Relaxed structures: Pb8Sn2Se5Te5

In Pb8Sn2Se5Te5, one Te atom in 10 (site 2 of 5) was replaced by S, Cl or Sb. All runs used one cell of 40 atoms, in which the atoms and the lattice relaxed.

S substituting for Te (site 2 of 5) in Pb8Sn2Se5Te5 (P1), 1 in 10, relaxed in PBEsol:
40
Lattice="0.543 4.4037 -7.6004 -0.0072 8.7978 -0.0061 17.9866 -2.2141 0.0215" pbc="T T T"
Se 5.837 4.425 -7.195
Se 5.839 8.806 -7.193
Pb 11.39 4.403 -6.882
Pb 11.303 8.642 -6.83
Se 16.756 4.401 -6.433
Se 16.75 8.817 -6.439
Pb 4.026 6.598 -6.055
Pb 4.072 10.982 -6.031
Te 9.446 2.206 -5.677
S 9.411 6.631 -5.68
Pb 14.9 2.198 -5.443
Pb 14.977 6.583 -5.367
Te 2.025 4.406 -4.915
Te 2.016 8.822 -4.925
Pb 7.529 8.646 -4.675
Pb 7.477 4.47 -4.644
Te 13.01 4.417 -4.152
Te 13.011 8.809 -4.154
Sn 18.075 4.351 -3.755
Sn 18.057 8.776 -3.767
Se 5.745 2.225 -3.404
Se 5.608 6.614 -3.425
Pb 10.938 6.593 -3.175
Pb 11.092 2.199 -2.933
Se 16.366 2.213 -2.617
Se 16.378 6.599 -2.61
Pb 3.889 4.353 -2.314
Pb 3.851 8.824 -2.328
Te 9.048 0.007 -1.878
Te 9.047 4.422 -1.879
Pb 14.56 -0.075 -1.397
Pb 14.569 4.372 -1.418
Te 1.788 2.22 -1.155
Te 1.819 6.611 -1.149
Pb 7.126 2.192 -0.668
Pb 7.046 6.597 -0.729
Se 12.606 6.608 -0.356
Se 12.747 2.2 -0.328
Sn 17.856 2.188 -0.054
Sn 17.893 6.564 -0.027

Cl substituting for Te (site 2 of 5) in Pb8Sn2Se5Te5 (P1), 1 in 10, relaxed in PBEsol:
40
Lattice="0.5255 4.4147 -7.5646 0.0153 8.8623 0.0202 18.0447 -2.184 0.088" pbc="T T T"
Se 5.832 4.424 -7.155
Se 5.838 8.86 -7.139
Pb 11.477 4.426 -6.831
Pb 11.477 8.866 -6.816
Se 16.797 4.445 -6.347
Se 16.809 8.881 -6.342
Pb 4.065 6.634 -6.003
Pb 4.049 11.08 -6.024
Te 9.45 2.218 -5.634
Cl 9.416 6.65 -5.638
Pb 15 6.665 -5.28
Pb 15.03 2.223 -5.234
Te 2.013 4.427 -4.898
Te 2.034 8.854 -4.887
Pb 7.4 4.431 -4.535
Pb 7.401 8.871 -4.525
Te 13.054 4.445 -4.089
Te 13.058 8.878 -4.074
Sn 18.142 4.468 -3.685
Sn 18.174 8.873 -3.657
Se 5.713 2.219 -3.39
Se 5.614 6.646 -3.383
Pb 11.109 2.229 -2.886
Pb 11.14 6.658 -2.849
Se 16.435 2.238 -2.546
Se 16.451 6.673 -2.53
Pb 3.814 4.446 -2.258
Pb 3.843 8.848 -2.237
Te 9.077 4.447 -1.835
Te 9.086 8.874 -1.823
Pb 14.675 0.04 -1.369
Pb 14.692 4.432 -1.358
Te 1.789 2.214 -1.142
Te 1.803 6.649 -1.136
Pb 7.085 2.228 -0.716
Pb 7.096 6.656 -0.681
Se 12.807 2.239 -0.297
Se 12.676 6.664 -0.302
Sn 17.947 2.237 0.093
Sn 17.923 6.682 0.07

Sb substituting for Te (site 2 of 5) in Pb8Sn2Se5Te5 (P1), 1 in 10, relaxed in PBEsol:
40
Lattice="0.5623 4.406 -7.66 -0.0149 8.7654 -0.0281 18.0152 -2.2221 -0.0258" pbc="T T T"
Se 5.856 4.389 -7.282
Se 5.856 8.781 -7.297
Pb 11.392 8.713 -6.961
Pb 11.4 4.439 -6.95
Se 16.798 8.755 -6.553
Se 16.814 4.382 -6.537
Pb 4.047 6.596 -6.119
Pb 4.079 10.957 -6.096
Te 9.468 2.195 -5.76
Sb 9.453 6.575 -5.791
Pb 14.954 2.191 -5.5
Pb 14.998 6.56 -5.457
Te 2.038 4.394 -4.983
Te 2.02 8.777 -4.996
Pb 7.463 4.435 -4.696
Pb 7.465 8.716 -4.707
Te 13.049 4.375 -4.229
Te 13.048 8.76 -4.242
Sn 18.097 -0.002 -3.83
Sn 18.112 4.343 -3.829
Se 5.607 2.191 -3.473
Se 5.604 6.576 -3.483
Pb 11.012 6.568 -3.114
Pb 11.113 2.182 -2.991
Se 16.44 2.176 -2.694
Se 16.426 6.553 -2.712
Pb 3.867 4.358 -2.354
Pb 3.844 8.792 -2.375
Te 9.053 8.76 -1.953
Te 9.06 4.371 -1.939
Pb 14.583 4.392 -1.463
Pb 14.597 -0.053 -1.444
Te 1.789 2.196 -1.175
Te 1.792 6.573 -1.186
Pb 7.058 6.567 -0.784
Pb 7.112 2.176 -0.704
Se 12.783 2.17 -0.394
Se 12.795 6.556 -0.409
Sn 17.878 2.173 -0.108
Sn 17.899 6.53 -0.102
